Crystal record: Ca2SbBr (P-6m2)

Ca2SbBr was modelled from Zn2AsBr (P3m1; itself made from CdS by substitution) by replacing As by Sb, then replacing Zn by Ca.

Method
The geometry is from PBEsol (Quantum ESPRESSO, 45 Ry cutoff) under symmetry constraints. Single-point runs followed with r2SCAN+rVV10 (VASP). Values from the machine-learned potential PET-OMat-S follow a separate relaxation.

Computing times, on virtual CPUs of a shared server
Method | k-points | One run
PBEsol (Quantum ESPRESSO) | 9×9×5 | 2.3 min on 2 CPUs
r2SCAN+rVV10 (VASP) | 9×9×5 | not given
PET-OMat-S | n/a | under 1 s on 1 CPU
One run is the wall time to compute the 4-atom cell from scratch, at fixed geometry with those k-points, plus any analysis of its bands, orbitals and charges, which differs between methods.

The cell's proportions changed by 37% as it relaxed. The formation energy's elemental references include the Br2 molecule.

Properties
Property | Method and value
Band gap (eV) | PBEsol gives 1.23, r2SCAN+rVV10 gives 1.55
Formation energy (eV/atom) | PBEsol gives −1.332, PET-OMat-S gives −1.331
Volume per atom (Å³) | PBEsol gives 36.38, PET-OMat-S gives 38.22
Bulk modulus (GPa) | PET-OMat-S gives 26
Harmonic-mean electron mass (m_e) | PBEsol gives 0.263
Harmonic-mean hole mass (m_e) | PBEsol gives 0.71

In PBEsol the gap is indirect; the valence edge is mainly Sb p.

Stability
At 0 K, PET-OMat-S finds no imaginary vibration in a supercell of 32 atoms.

Structure
The crystal is hexagonal (P-6m2). Its primitive cell in POSCAR format:
Ca2SbBr
1.0
4.571 2.6391 0
-4.571 2.6391 0
0 0 6.0322
Ca Sb Br
2 1 1
Direct
0 0 0.4385
0.6667 0.3333 0.9385
0 0 0.9385
0.6667 0.3333 0.4385